NiNbO3 (P1)

The starting structure is that of LiNbO3 (R-3c), with Li replaced by Ni.

VASP relaxed the atoms and the lattice in PBE+U, with PBE PAW potentials (O, Ni_pv, Nb_pv), a 520 eV cutoff, Gaussian smearing of 0.05 eV, U = 6.2 eV on Ni d and 5×5×5 k-points along the computed cell's own vectors. r2SCAN was run once at that geometry, with no U, from the same starting spins. The spins are collinear and spin–orbit coupling is left out, so no moment has an orbital part. An atom's moment is the part within a sphere round it, so the atoms' moments needn't add up to the cell's. In a test, such moments on V to Ni lay typically 0.2 to 0.4 μB from measured ordered moments. In a test, a search of spin orders like the one below ended with antiparallel spins for three in four known antiferromagnets, and with parallel ones for seven in eight ferromagnets.

Computing times, on virtual CPUs of a shared Intel Xeon server
Method | k-points | Work | Runs | Total CPU time
PBE+U (VASP) | 5×5×5 | 1 cell of 10 atoms, relaxed | 30 | 9.6 h
r2SCAN (VASP) | 5×5×5 | 1 cell of 10 atoms, fixed geometry | 1 | 45 min
A total includes any relaxation, mostly from another method's geometry, and further runs for band edges, spin states, other properties or references, whose cells and meshes can differ.

In a metal, r2SCAN tends to overstate moments. The PBE+U formation energy is against the pure elements, each relaxed by the same method but with no U on Ni. It includes the fitted corrections of Wang et al. (2021) that the Materials Project uses: −0.687 eV for each O and −2.541 eV for each Ni. In a test on known compounds, such values lay typically 0.05 eV per atom from measured enthalpies, and over 0.18 in one case of ten. It doesn't show whether the crystal is stable against other compounds.

The crystal is triclinic (P1). Its 10-atom cell in extended XYZ format, in Å:
10
Lattice="2.6078 1.4622 4.8205 -2.6045 1.4742 4.815 0.0121 -3.073 4.8603" pbc="T T T"
O -0.584 -1.522 5.819
O -0.912 1.238 5.804
O 0.763 1.379 8.317
O -1.71 -0.235 8.209
O 0.949 -1.521 8.329
O 1.561 0.148 5.785
Ni 0.02 -0.068 4.33
Ni -0.047 -0.039 11.42
Nb 0.062 -0.12 7.215
Nb 0.058 -0.157 14.401

Spin moments in μB, in the same order of atoms:
PBE+U: 0.05 0.04 0.04 0.03 0.04 0.05 1.74 1.04 −0.41 −0.37
r2SCAN: 0.08 0.08 0.07 0.07 0.07 0.09 1.52 1.19 −0.61 −0.52

Property | Method and value
Net spin moment of the 10-atom cell | PBE+U gives 2.20 μB, r2SCAN gives 2.00 μB
Formation energy | PBE+U gives −2.124 eV/atom
Volume | PBE+U gives 11.44 Å³ per atom

In PBE+U the state given has antiparallel spins that don't cancel, and no gap or one of under 0.1 eV. Its spins started with sizes of 3 μB on Ni and 0.6 μB on Nb. The crystal was first relaxed from a start with parallel spins, and two other patterns of signs were then tried at that geometry. The first state was taken further. The nearest other had antiparallel spins that cancel, and lay 54 meV per atom of Nb or Ni above it. An order that wasn't tried may lie lower. While the symmetry was kept, the lowest of these states had partly filled d levels and no gap. So it was relaxed again with no symmetry, which lets the d orbitals fill otherwise. That lowered it by 168 meV per atom, and gave the structure and values here. The orders weren't compared again. Any distortions of under 0.02 Å were then averaged out. The crystal started in the space group R-3c and ended in P1. That change may belong to this one state at 0 K, and need not be seen in a sample.